Relaxed structures from a DFT study of Cr on Ti's site in Pb2ZrTiO6 (R3m)

They can include metastable forms and reference structures, such as a clean host or a free molecule. Learned potentials proposed many of the starting structures, and made any amorphous part.

A periodic cell (CrO36Pb12Ti5Zr6, charge +2), relaxed in r2SCAN:
60
Lattice="5.7339 -6.621 -4.7477 -2.867 8.2762 -4.7477 5.7339 6.621 4.7477" pbc="T T T"
O 4.174 2.404 -7.568
Cr 2.869 1.653 -6.206
O 4.168 0.913 -5.398
O 2.858 3.161 -5.412
O 5.717 -1.618 -5.343
O 4.301 5.734 -5.322
O 1.44 5.755 -5.34
O 7.146 5.776 -5.273
Pb 5.822 3.361 -4.769
Zr 5.79 -0.014 -3.861
Zr 2.871 5.005 -3.878
Zr 8.606 5.031 -3.832
O 4.233 -0.896 -2.894
O 5.699 1.75 -2.86
O 1.341 4.121 -2.885
O 4.387 4.113 -2.874
O 7.1 4.069 -2.861
O 2.858 6.7 -2.852
O 1.522 9.047 -2.853
O 4.209 9.059 -2.852
O 7.212 -0.923 -2.848
O 8.6 6.778 -2.816
O 7.292 9.025 -2.818
Pb 5.731 -3.185 -2.497
Pb 0.133 6.595 -2.482
Pb 5.632 6.568 -2.471
Pb 2.873 1.642 -2.398
Pb 8.613 1.719 -2.414
Ti 2.866 -1.653 -1.506
Ti 8.609 -1.669 -1.477
Ti 0.011 3.315 -1.513
Ti 5.733 3.301 -1.494
Ti 2.879 8.311 -1.479
O 7.31 7.518 -0.654
O 2.877 0.005 -0.564
O 10.043 2.489 -0.551
O 5.748 5.002 -0.582
O 1.404 7.48 -0.569
O 4.346 7.477 -0.574
O 8.582 -0.014 -0.542
O 1.435 2.506 -0.546
O 4.301 2.496 -0.532
O 7.159 2.481 -0.54
O 2.875 9.943 -0.539
O 4.311 12.417 -0.546
Pb 5.741 0.091 -0.057
Pb 2.884 4.882 -0.05
Pb 0.008 0.021 -0.024
Pb 8.587 4.887 -0.024
Pb 5.658 9.966 -0.033
Zr 2.84 1.633 0.921
Zr 8.638 1.615 0.905
Zr 5.68 6.591 0.914
O 2.873 3.409 1.881
O 8.584 3.406 1.866
O 4.214 5.741 1.91
O 7.262 5.758 1.865
O 5.766 8.377 1.868
O 4.37 10.684 1.874
Pb 5.753 3.31 2.314

A periodic cell (CrO36Pb12Ti5Zr6, atomic moments summing to 1.8 μB), relaxed in r2SCAN:
60
Lattice="5.7339 -6.621 -4.7477 -2.867 8.2762 -4.7477 5.7339 6.621 4.7477" pbc="T T T"
O 4.217 2.441 -7.569
Cr 2.9 1.668 -6.292
O 2.801 3.246 -5.356
O 5.704 -1.638 -5.32
O 4.203 0.82 -5.34
O 1.433 5.77 -5.32
O 4.307 5.755 -5.313
O 7.167 5.807 -5.3
Pb 2.882 -1.557 -4.807
Pb 0.077 3.301 -4.796
Pb 5.78 3.334 -4.785
Zr 5.754 -0.013 -3.876
Zr 2.88 4.979 -3.874
Zr 8.631 4.979 -3.863
O 4.186 -0.856 -2.872
O 7.226 -0.881 -2.855
O 5.699 1.752 -2.889
O 4.334 4.028 -2.868
O 1.34 4.072 -2.877
O 7.062 4.106 -2.871
O 2.811 6.703 -2.863
O 1.508 9.037 -2.872
O 4.216 9.04 -2.862
O 8.543 6.749 -2.832
O 7.243 9.01 -2.831
Pb 2.948 1.707 -2.458
Pb 0.069 6.671 -2.455
Pb 5.792 -3.322 -2.434
Pb 8.676 1.665 -2.43
Pb 5.852 6.69 -2.43
Ti 2.886 -1.655 -1.501
Ti 8.62 -1.655 -1.499
Ti 0.012 3.319 -1.499
Ti 5.756 3.315 -1.502
Ti 2.882 8.299 -1.494
O 8.598 -0.009 -0.553
O 4.307 2.462 -0.562
O 7.154 2.463 -0.556
O 5.69 4.95 -0.556
O 1.4 7.47 -0.572
O 2.85 -0.01 -0.549
O 1.422 2.487 -0.549
O 10.057 2.452 -0.54
O 7.161 7.43 -0.53
O 4.266 7.451 -0.541
O 2.833 9.939 -0.549
O 4.3 12.418 -0.537
Pb 0.028 0.02 -0.059
Pb 5.757 0.03 -0.037
Pb 2.923 4.979 -0.044
Zr 2.871 1.656 0.871
Zr 8.619 1.671 0.879
Zr 5.761 6.636 0.867
O 2.857 3.415 1.87
O 8.583 3.397 1.899
O 4.204 5.748 1.883
O 7.212 5.692 1.899
O 5.685 8.372 1.895
O 4.351 10.689 1.912
Pb 5.787 3.383 2.312

A periodic cell (CrO36Pb12Ti5Zr6, charge -2, atomic moments summing to 1.8 μB), relaxed in r2SCAN:
60
Lattice="5.7339 -6.621 -4.7477 -2.867 8.2762 -4.7477 5.7339 6.621 4.7477" pbc="T T T"
O 4.231 2.434 -7.59
Pb 2.867 4.881 -7.138
Cr 2.869 1.657 -6.351
O 5.744 -1.651 -5.292
O 4.318 0.799 -5.289
O 2.878 3.339 -5.29
O 1.425 5.775 -5.29
O 4.299 5.799 -5.294
O 7.179 5.8 -5.301
Pb 2.871 -1.518 -4.819
Pb 0.074 3.299 -4.795
Pb 5.657 3.27 -4.801
Zr 5.728 -0.01 -3.891
Zr 8.603 4.943 -3.892
Zr 2.869 4.964 -3.879
O 7.279 -0.83 -2.857
O 5.724 1.758 -2.875
O 1.365 4.067 -2.852
O 4.375 4.078 -2.855
O 7.08 4.096 -2.859
O 2.86 6.731 -2.877
O 8.588 6.706 -2.852
O 1.518 9.072 -2.863
O 4.22 9.064 -2.868
O 4.206 -0.852 -2.844
O 7.246 9.068 -2.845
Pb 8.607 1.627 -2.428
Pb 2.889 1.677 -2.439
Pb -0.067 6.655 -2.406
Pb 5.814 6.651 -2.414
Ti 2.873 -1.662 -1.523
Ti 8.603 -1.667 -1.52
Ti -0.003 3.307 -1.517
Ti 5.748 3.309 -1.522
Ti 2.868 8.27 -1.523
O 8.621 0.014 -0.555
O 1.424 2.46 -0.55
O 4.3 2.483 -0.553
O 7.16 2.455 -0.557
O 10.044 2.459 -0.551
O 5.743 4.971 -0.556
O 2.878 9.952 -0.567
O 2.862 0.013 -0.547
O 4.284 7.435 -0.546
O 7.152 7.429 -0.541
O 1.436 7.452 -0.547
O 4.283 12.427 -0.547
Pb 5.742 -0.002 -0.03
Pb 2.873 4.998 -0.037
Zr 2.868 1.654 0.848
Zr 5.749 6.629 0.847
Zr 8.607 1.677 0.855
O 2.851 3.417 1.872
O 8.593 3.413 1.888
O 4.223 5.748 1.883
O 7.251 5.753 1.894
O 5.716 8.377 1.878
O 4.39 10.727 1.897
Pb 5.751 3.311 2.332
Pb 5.738 6.617 4.688

A periodic cell (CrO36Pb12Ti5Zr6, charge -1, atomic moments summing to 2.7 μB), relaxed in r2SCAN:
60
Lattice="5.7339 -6.621 -4.7477 -2.867 8.2762 -4.7477 5.7339 6.621 4.7477" pbc="T T T"
O 4.216 2.444 -7.603
Pb 2.894 4.886 -7.141
Cr 2.867 1.655 -6.351
O 5.732 -1.669 -5.296
O 4.316 0.796 -5.287
O 2.842 3.344 -5.291
O 1.423 5.811 -5.29
O 4.313 5.793 -5.292
O 7.177 5.816 -5.316
Pb 2.895 -1.48 -4.83
Pb 0.115 3.287 -4.808
Pb 5.665 3.268 -4.801
Zr 5.733 -0.002 -3.878
Zr 8.612 4.942 -3.881
Zr 2.872 4.963 -3.872
O 4.189 -0.851 -2.852
O 7.257 -0.872 -2.86
O 5.709 1.75 -2.867
O 1.341 4.07 -2.858
O 7.054 4.093 -2.874
O 2.861 6.724 -2.866
O 8.576 6.7 -2.854
O 1.492 9.025 -2.869
O 4.208 9.061 -2.875
O 4.343 4.035 -2.848
O 7.218 9.038 -2.843
Pb 2.954 1.718 -2.472
Pb 8.67 1.661 -2.437
Pb -0.036 6.694 -2.402
Pb 5.836 6.688 -2.43
Ti 2.881 -1.65 -1.502
Ti 8.606 -1.652 -1.501
Ti 0.013 3.315 -1.498
Ti 5.765 3.323 -1.505
Ti 2.877 8.282 -1.506
O 2.839 0 -0.559
O 8.606 0.001 -0.561
O 10.058 2.442 -0.551
O 1.431 2.48 -0.561
O 4.313 2.46 -0.56
O 7.167 2.475 -0.565
O 5.711 4.954 -0.561
O 4.28 7.454 -0.552
O 2.848 9.938 -0.575
O 1.443 7.444 -0.55
O 7.154 7.417 -0.534
O 4.29 12.421 -0.55
Pb 5.748 0 -0.023
Pb 2.88 4.994 -0.031
Zr 2.873 1.658 0.86
Zr 8.609 1.692 0.871
Zr 5.759 6.634 0.856
O 2.85 3.411 1.877
O 8.597 3.406 1.909
O 4.213 5.746 1.874
O 7.218 5.7 1.892
O 5.696 8.371 1.885
O 4.355 10.687 1.91
Pb 5.776 3.368 2.313
Pb 5.743 6.617 4.689

A periodic cell (CrO36Pb12Ti5Zr6, charge +1, atomic moments summing to 0.9 μB), relaxed in r2SCAN:
60
Lattice="5.7339 -6.621 -4.7477 -2.867 8.2762 -4.7477 5.7339 6.621 4.7477" pbc="T T T"
O 4.106 2.5 -7.528
Cr 2.893 1.636 -6.264
O 2.697 3.266 -5.356
O 5.654 -1.619 -5.31
O 4.085 0.95 -5.344
O 1.432 5.82 -5.312
O 4.319 5.753 -5.296
O 7.178 5.819 -5.286
Pb 2.935 -1.707 -4.786
Pb 0.109 3.275 -4.834
Pb 5.898 3.31 -4.818
Zr 5.849 -0.052 -3.855
Zr 2.933 4.931 -3.899
Zr 8.655 5.01 -3.852
O 4.191 -0.777 -2.888
O 5.688 1.745 -2.888
O 7.056 4.119 -2.887
O 1.274 4.19 -2.882
O 2.752 6.681 -2.866
O 1.474 9.021 -2.867
O 7.276 -0.9 -2.833
O 4.333 4.045 -2.821
O 8.506 6.778 -2.798
O 4.178 9.043 -2.841
O 7.224 9.035 -2.842
Pb 5.711 -3.394 -2.459
Pb 3.037 1.588 -2.455
Pb 8.724 1.763 -2.454
Pb 0.266 6.527 -2.536
Pb 5.836 6.631 -2.461
Ti 2.87 -1.662 -1.503
Ti 8.596 -1.651 -1.486
Ti 0.04 3.311 -1.5
Ti 5.756 3.312 -1.513
Ti 2.892 8.307 -1.484
O 2.874 0.008 -0.554
O 7.195 2.51 -0.566
O 5.703 4.973 -0.57
O 1.36 7.48 -0.576
O 7.145 7.539 -0.611
O 8.647 -0.014 -0.536
O 1.432 2.534 -0.524
O 4.326 2.463 -0.529
O 10.071 2.456 -0.526
O 4.259 7.457 -0.532
O 2.76 9.933 -0.522
O 4.311 12.415 -0.537
Pb 11.38 0.03 -0.075
Pb 3.007 4.902 -0.064
Pb 5.67 0.002 -0.038
Zr 2.824 1.633 0.895
Zr 8.566 1.639 0.877
Zr 5.771 6.633 0.874
O 2.934 3.398 1.888
O 8.674 3.419 1.868
O 4.272 5.719 1.889
O 7.241 5.707 1.874
O 5.732 8.387 1.894
O 4.292 10.646 1.94
Pb 5.68 3.408 2.308

A periodic cell (CrO36Pb12Ti5Zr6, charge +2), relaxed in HSE06:
60
Lattice="5.7339 -6.621 -4.7477 -2.867 8.2762 -4.7477 5.7339 6.621 4.7477" pbc="T T T"
Pb 2.877 1.678 -9.466
O 4.186 2.407 -7.602
Cr 2.872 1.656 -6.185
O 4.149 0.925 -5.439
O 2.863 3.138 -5.447
O 5.723 -1.626 -5.348
O 4.299 5.737 -5.328
O 1.436 5.767 -5.348
O 7.139 5.771 -5.283
Pb 5.828 3.363 -4.732
Zr 2.87 5.025 -3.867
Zr 5.813 -0.014 -3.844
Zr 8.609 5.035 -3.824
O 4.245 -0.897 -2.913
O 5.7 1.746 -2.876
O 1.341 4.127 -2.904
O 4.384 4.125 -2.891
O 7.098 4.076 -2.872
O 2.859 6.698 -2.854
O 1.518 9.044 -2.863
O 4.209 9.058 -2.859
O 7.211 -0.93 -2.85
O 8.599 6.767 -2.844
O 7.285 9.033 -2.849
Pb 5.73 -3.153 -2.492
Pb 0.152 6.582 -2.473
Pb 5.614 6.558 -2.454
Pb 2.87 1.637 -2.377
Pb 8.616 1.741 -2.392
Ti 2.865 -1.653 -1.491
Ti 0.011 3.317 -1.495
Ti 5.732 3.304 -1.48
Ti 2.881 8.313 -1.457
Ti 8.611 -1.668 -1.448
O 7.331 7.535 -0.696
O 2.882 -0.003 -0.584
O 1.433 2.518 -0.565
O 4.306 2.503 -0.553
O 7.15 2.486 -0.558
O 10.042 2.497 -0.568
O 5.741 4.996 -0.585
O 1.408 7.475 -0.578
O 4.335 7.474 -0.574
O 4.32 12.415 -0.562
O 8.578 -0.026 -0.547
O 2.872 9.93 -0.549
Pb 5.743 0.111 -0.019
Pb 2.884 4.861 -0.021
Pb 8.589 4.883 0.02
Pb 5.651 9.964 0.007
Zr 2.841 1.628 0.93
Zr 8.639 1.612 0.922
Zr 5.658 6.582 0.938
O 7.254 5.761 1.849
O 2.87 3.401 1.871
O 8.585 3.404 1.854
O 4.208 5.73 1.912
O 5.763 8.371 1.856
O 4.372 10.687 1.862
Pb 5.763 3.291 2.336

A periodic cell (CrO36Pb12Ti5Zr6, charge +1, net moment 1 μB), relaxed in HSE06:
60
Lattice="5.7339 -6.621 -4.7477 -2.867 8.2762 -4.7477 5.7339 6.621 4.7477" pbc="T T T"
O 4.105 2.501 -7.553
Cr 2.878 1.646 -6.268
O 4.05 0.973 -5.4
O 2.698 3.258 -5.377
O 5.68 -1.623 -5.319
O 1.422 5.817 -5.336
O 4.325 5.751 -5.303
O 7.175 5.812 -5.302
Pb 0.099 3.28 -4.788
Pb 5.896 3.313 -4.775
Pb 2.927 -1.713 -4.738
Zr 2.931 4.934 -3.892
Zr 5.871 -0.063 -3.829
Zr 8.655 5.012 -3.837
O 4.202 -0.79 -2.912
O 5.693 1.738 -2.904
O 7.06 4.116 -2.894
O 1.286 4.179 -2.889
O 2.759 6.675 -2.876
O 1.47 9.023 -2.882
O 7.208 9.053 -2.882
O 7.285 -0.908 -2.828
O 4.336 4.049 -2.842
O 8.497 6.775 -2.815
O 4.177 9.042 -2.848
Pb 0.298 6.518 -2.522
Pb 5.701 -3.402 -2.447
Pb 3.044 1.589 -2.432
Pb 8.733 1.768 -2.434
Pb 5.841 6.642 -2.441
Ti 2.865 -1.659 -1.484
Ti 8.598 -1.654 -1.459
Ti 0.043 3.313 -1.48
Ti 5.75 3.313 -1.498
Ti 2.896 8.31 -1.464
O 2.876 0.002 -0.567
O 7.176 2.507 -0.584
O 5.71 4.966 -0.585
O 1.37 7.471 -0.583
O 7.147 7.554 -0.63
O 8.639 -0.024 -0.547
O 1.422 2.532 -0.538
O 4.321 2.469 -0.548
O 10.064 2.465 -0.55
O 4.253 7.465 -0.548
O 2.776 9.924 -0.532
O 4.316 12.418 -0.544
Pb 5.675 0.008 0.003
Pb 11.383 0.038 -0.025
Pb 3.013 4.899 -0.021
Zr 2.819 1.632 0.91
Zr 8.551 1.641 0.88
Zr 5.769 6.634 0.887
O 2.928 3.392 1.879
O 8.653 3.413 1.859
O 4.273 5.721 1.876
O 7.239 5.714 1.867
O 5.736 8.385 1.884
O 4.303 10.661 1.924
Pb 5.676 3.402 2.33

A periodic cell (CrO36Pb12Ti5Zr6, net moment 2 μB), relaxed in HSE06:
60
Lattice="5.7339 -6.621 -4.7477 -2.867 8.2762 -4.7477 5.7339 6.621 4.7477" pbc="T T T"
O 4.22 2.443 -7.591
Cr 2.903 1.666 -6.29
O 4.192 0.823 -5.359
O 2.8 3.237 -5.376
O 5.707 -1.646 -5.334
O 1.425 5.777 -5.334
O 4.307 5.757 -5.329
O 7.159 5.808 -5.317
Pb 2.881 -1.565 -4.761
Pb 0.073 3.294 -4.759
Pb 5.774 3.325 -4.748
Zr 5.758 -0.013 -3.866
Zr 2.881 4.984 -3.865
Zr 8.628 4.974 -3.854
O 4.191 -0.862 -2.887
O 7.224 -0.884 -2.868
O 5.698 1.744 -2.898
O 4.333 4.03 -2.883
O 1.34 4.076 -2.892
O 7.062 4.101 -2.883
O 2.814 6.7 -2.874
O 1.504 9.04 -2.884
O 4.214 9.042 -2.873
O 8.543 6.739 -2.85
O 7.234 9.011 -2.848
Pb 5.794 -3.32 -2.418
Pb 2.954 1.712 -2.44
Pb 8.683 1.67 -2.412
Pb 0.074 6.678 -2.431
Pb 5.865 6.701 -2.407
Ti 2.886 -1.651 -1.484
Ti 8.622 -1.652 -1.481
Ti 0.013 3.321 -1.484
Ti 5.756 3.318 -1.487
Ti 2.885 8.299 -1.476
O 2.853 -0.017 -0.565
O 8.598 -0.015 -0.571
O 1.416 2.493 -0.566
O 4.306 2.465 -0.578
O 7.148 2.472 -0.571
O 10.053 2.46 -0.555
O 5.697 4.941 -0.57
O 1.403 7.467 -0.584
O 4.259 7.455 -0.556
O 2.836 9.93 -0.563
O 4.3 12.42 -0.553
O 7.159 7.43 -0.542
Pb 0.022 0.023 -0.008
Pb 5.755 0.034 0.005
Pb 2.925 4.976 -0.002
Zr 2.873 1.659 0.879
Zr 8.615 1.672 0.89
Zr 5.762 6.64 0.876
O 2.859 3.411 1.863
O 8.584 3.393 1.89
O 4.207 5.746 1.869
O 7.213 5.698 1.887
O 5.692 8.37 1.885
O 4.349 10.693 1.898
Pb 5.793 3.384 2.331

A periodic cell (CrO36Pb12Ti5Zr6, charge -1, net moment 3 μB), relaxed in HSE06:
60
Lattice="5.7339 -6.621 -4.7477 -2.867 8.2762 -4.7477 5.7339 6.621 4.7477" pbc="T T T"
O 4.221 2.443 -7.624
Pb 2.895 4.886 -7.118
Cr 2.865 1.654 -6.354
O 5.731 -1.677 -5.31
O 4.323 0.787 -5.299
O 2.841 3.355 -5.303
O 1.415 5.817 -5.305
O 4.316 5.798 -5.308
O 7.169 5.815 -5.333
Pb 2.895 -1.488 -4.779
Pb 0.109 3.284 -4.761
Pb 5.666 3.269 -4.759
Pb 2.882 8.277 -4.73
Zr 5.736 -0.001 -3.866
Zr 8.61 4.933 -3.876
Zr 2.871 4.966 -3.862
O 4.19 -0.851 -2.867
O 7.257 -0.871 -2.873
O 5.712 1.749 -2.879
O 4.345 4.039 -2.865
O 1.344 4.069 -2.871
O 7.059 4.089 -2.883
O 2.866 6.723 -2.879
O 8.578 6.691 -2.876
O 1.493 9.031 -2.882
O 7.214 9.043 -2.866
O 4.212 9.063 -2.889
Pb 2.952 1.718 -2.441
Pb 8.671 1.662 -2.415
Pb -0.04 6.696 -2.379
Pb 5.837 6.692 -2.408
Ti 2.881 -1.648 -1.485
Ti 8.606 -1.65 -1.484
Ti 0.013 3.318 -1.483
Ti 5.765 3.327 -1.489
Ti 2.879 8.277 -1.489
O 2.84 -0.005 -0.576
O 8.606 -0.004 -0.58
O 1.425 2.484 -0.577
O 4.311 2.465 -0.579
O 7.161 2.484 -0.581
O 10.054 2.453 -0.57
O 5.711 4.945 -0.575
O 1.448 7.445 -0.567
O 4.277 7.456 -0.569
O 2.851 9.927 -0.59
O 4.293 12.42 -0.569
O 7.142 7.409 -0.545
Pb 2.878 4.991 0.014
Zr 2.878 1.662 0.865
Zr 8.603 1.699 0.877
Zr 5.756 6.635 0.868
O 2.855 3.405 1.868
O 8.599 3.402 1.901
O 4.213 5.744 1.861
O 7.219 5.707 1.877
O 5.702 8.368 1.874
O 4.354 10.69 1.895
Pb 5.78 3.368 2.335
Pb 5.741 6.616 4.732

A periodic cell (CrO36Pb12Ti5Zr6, charge +2), relaxed in DD-RSH-CAM:
60
Lattice="5.7339 -6.621 -4.7477 -2.867 8.2762 -4.7477 5.7339 6.621 4.7477" pbc="T T T"
Pb 2.875 1.676 -9.449
O 4.186 2.406 -7.628
Cr 2.874 1.657 -6.202
O 4.137 0.932 -5.477
O 2.865 3.123 -5.484
O 1.437 5.771 -5.35
O 5.729 -1.627 -5.348
O 4.296 5.74 -5.328
O 7.135 5.764 -5.293
Pb 5.825 3.362 -4.71
Zr 2.87 5.041 -3.854
Zr 5.825 -0.018 -3.829
Zr 8.609 5.034 -3.822
O 4.25 -0.898 -2.917
O 5.706 1.748 -2.882
O 1.34 4.13 -2.909
O 4.385 4.131 -2.895
O 7.095 4.083 -2.874
O 2.858 6.704 -2.852
O 8.6 6.769 -2.868
O 1.519 9.042 -2.866
O 7.287 9.036 -2.874
O 4.21 9.056 -2.859
O 7.216 -0.935 -2.849
Pb 5.728 -3.152 -2.468
Pb 2.87 1.637 -2.356
Pb 8.614 1.743 -2.363
Pb 0.151 6.579 -2.449
Pb 5.615 6.559 -2.429
Pb 2.896 11.562 -2.384
Ti 2.866 -1.654 -1.491
Ti 0.011 3.32 -1.494
Ti 5.732 3.307 -1.481
Ti 2.881 8.312 -1.454
Ti 8.609 -1.67 -1.442
O 7.345 7.544 -0.734
O 2.885 -0.006 -0.595
O 8.576 -0.028 -0.554
O 1.433 2.52 -0.578
O 4.308 2.503 -0.566
O 7.147 2.491 -0.567
O 10.041 2.505 -0.578
O 5.737 4.995 -0.586
O 1.411 7.471 -0.58
O 4.331 7.47 -0.575
O 2.872 9.924 -0.555
O 4.323 12.41 -0.575
Pb 5.744 0.122 0.003
Pb 2.881 4.848 -0.003
Pb 8.589 4.888 0.043
Pb 5.653 9.962 0.029
Zr 2.842 1.626 0.932
Zr 8.637 1.613 0.926
Zr 5.645 6.575 0.954
O 8.591 3.406 1.85
O 7.252 5.76 1.845
O 2.864 3.398 1.868
O 4.2 5.722 1.914
O 5.757 8.369 1.852
O 4.377 10.694 1.859

A periodic cell (CrO36Pb12Ti5Zr6, charge +1, net moment 1 μB), relaxed in DD-RSH-CAM:
60
Lattice="5.7339 -6.621 -4.7477 -2.867 8.2762 -4.7477 5.7339 6.621 4.7477" pbc="T T T"
O 4.103 2.499 -7.588
Pb 2.823 4.905 -7.156
Cr 2.725 1.719 -6.394
O 4.058 0.952 -5.403
O 5.714 -1.629 -5.31
O 2.709 3.318 -5.345
O 1.4 5.831 -5.332
O 4.324 5.779 -5.298
O 7.164 5.773 -5.322
Pb 0.103 3.289 -4.757
Pb 2.957 -1.691 -4.684
Pb 5.903 3.295 -4.743
Pb 2.778 8.239 -4.717
Zr 2.937 4.905 -3.891
Zr 5.903 -0.063 -3.812
Zr 8.649 5.017 -3.834
O 4.233 -0.801 -2.912
O 5.689 1.737 -2.906
O 7.073 4.087 -2.902
O 1.292 4.167 -2.88
O 2.738 6.675 -2.884
O 8.458 6.768 -2.852
O 1.476 9.038 -2.892
O 7.227 9.085 -2.856
O 7.322 -0.89 -2.815
O 4.369 4.062 -2.85
O 4.199 9.021 -2.848
Pb 0.296 6.513 -2.493
Pb 3.062 1.577 -2.423
Pb 8.781 1.798 -2.436
Pb 5.789 6.601 -2.418
Ti 2.847 -1.66 -1.473
Ti 8.592 -1.644 -1.455
Ti 0.057 3.32 -1.471
Ti 5.757 3.299 -1.491
Ti 2.896 8.301 -1.464
O 2.873 0.003 -0.579
O 1.421 2.511 -0.557
O 4.326 2.481 -0.569
O 7.187 2.496 -0.572
O 10.067 2.478 -0.557
O 5.717 4.952 -0.589
O 1.372 7.477 -0.58
O 7.088 7.557 -0.632
O 4.293 12.449 -0.556
O 8.686 -0.033 -0.528
O 4.228 7.439 -0.544
O 2.786 9.912 -0.548
Pb 11.406 0.026 -0.065
Pb 3.056 4.894 0
Zr 2.807 1.629 0.908
Zr 8.521 1.648 0.857
Zr 5.786 6.637 0.88
O 8.656 3.421 1.843
O 2.936 3.387 1.87
O 4.299 5.702 1.878
O 7.273 5.748 1.851
O 5.709 8.38 1.882
O 4.306 10.673 1.921
Pb 5.613 3.368 2.342

A periodic cell (CrO36Pb12Ti5Zr6, net moment 2 μB), relaxed in DD-RSH-CAM:
60
Lattice="5.7339 -6.621 -4.7477 -2.867 8.2762 -4.7477 5.7339 6.621 4.7477" pbc="T T T"
O 4.215 2.439 -7.605
Cr 2.9 1.664 -6.295
O 4.189 0.827 -5.373
O 2.805 3.232 -5.39
O 5.711 -1.65 -5.339
O 1.423 5.779 -5.341
O 4.307 5.759 -5.336
O 7.155 5.806 -5.327
Pb 2.88 -1.566 -4.742
Pb 0.073 3.295 -4.74
Pb 5.771 3.322 -4.727
Zr 5.762 -0.015 -3.858
Zr 2.882 4.99 -3.858
Zr 8.628 4.973 -3.85
O 4.193 -0.865 -2.893
O 7.23 -0.885 -2.875
O 5.701 1.743 -2.901
O 4.338 4.035 -2.889
O 1.341 4.077 -2.896
O 7.064 4.097 -2.887
O 2.817 6.705 -2.88
O 8.544 6.741 -2.861
O 1.504 9.041 -2.888
O 4.211 9.045 -2.876
O 7.234 9.009 -2.858
Pb 5.789 -3.323 -2.392
Pb 2.953 1.711 -2.415
Pb 8.681 1.669 -2.385
Pb 0.068 6.676 -2.406
Pb 5.86 6.699 -2.384
Ti 8.621 -1.653 -1.483
Ti 2.886 -1.649 -1.486
Ti 0.014 3.322 -1.486
Ti 5.756 3.319 -1.488
Ti 2.884 8.3 -1.477
O 2.858 -0.02 -0.575
O 8.599 -0.019 -0.581
O 1.415 2.495 -0.577
O 4.307 2.469 -0.587
O 7.147 2.474 -0.58
O 10.053 2.464 -0.566
O 5.702 4.937 -0.577
O 7.152 7.428 -0.554
O 1.404 7.466 -0.59
O 4.257 7.458 -0.565
O 2.839 9.926 -0.571
O 4.301 12.421 -0.563
Pb 0.019 0.022 0.011
Pb 5.753 0.036 0.026
Pb 2.925 4.974 0.018
Zr 2.872 1.659 0.883
Zr 8.613 1.674 0.894
Zr 5.761 6.64 0.882
O 2.858 3.41 1.858
O 8.585 3.396 1.883
O 4.206 5.743 1.865
O 7.219 5.703 1.878
O 5.696 8.373 1.877
O 4.355 10.696 1.89
Pb 5.79 3.382 2.357

A periodic cell (CrO36Pb12Ti5Zr6, charge -1, net moment 3 μB), relaxed in DD-RSH-CAM:
60
Lattice="5.7339 -6.621 -4.7477 -2.867 8.2762 -4.7477 5.7339 6.621 4.7477" pbc="T T T"
O 4.221 2.438 -7.632
Pb 2.89 4.893 -7.094
Cr 2.867 1.655 -6.354
O 5.737 -1.68 -5.318
O 4.331 0.782 -5.309
O 2.845 3.363 -5.311
O 1.415 5.819 -5.313
O 4.315 5.802 -5.319
O 7.165 5.813 -5.34
Pb 2.894 -1.497 -4.757
Pb 0.1 3.291 -4.74
Pb 5.672 3.276 -4.733
Pb -2.861 8.27 -4.747
Pb 2.882 8.272 -4.711
Zr 5.735 0 -3.861
Zr 8.611 4.936 -3.871
Zr 2.872 4.965 -3.857
O 4.19 -0.853 -2.875
O 7.261 -0.873 -2.883
O 5.712 1.749 -2.888
O 4.353 4.043 -2.875
O 1.346 4.066 -2.877
O 7.064 4.087 -2.886
O 2.868 6.729 -2.885
O 8.578 6.698 -2.886
O 1.497 9.035 -2.89
O 7.223 9.042 -2.877
O 4.214 9.063 -2.894
Pb 2.943 1.712 -2.405
Pb 8.663 1.656 -2.391
Pb -0.04 6.688 -2.356
Pb 5.822 6.688 -2.379
Ti 2.882 -1.649 -1.485
Ti 8.605 -1.649 -1.488
Ti 0.013 3.32 -1.483
Ti 5.766 3.327 -1.49
Ti 2.878 8.278 -1.489
O 2.845 -0.007 -0.584
O 8.609 -0.006 -0.589
O 1.423 2.483 -0.586
O 4.31 2.467 -0.589
O 7.159 2.479 -0.585
O 10.05 2.455 -0.583
O 5.713 4.94 -0.581
O 1.447 7.447 -0.578
O 7.135 7.408 -0.558
O 4.274 7.458 -0.576
O 2.854 9.928 -0.593
O 4.29 12.424 -0.582
Pb 2.876 4.992 0.033
Zr 2.877 1.661 0.87
Zr 8.605 1.698 0.884
Zr 5.757 6.635 0.87
O 2.854 3.404 1.858
O 8.598 3.405 1.89
O 4.215 5.741 1.855
O 7.227 5.712 1.867
O 5.703 8.372 1.863
O 4.361 10.693 1.882
Pb 5.771 3.363 2.363
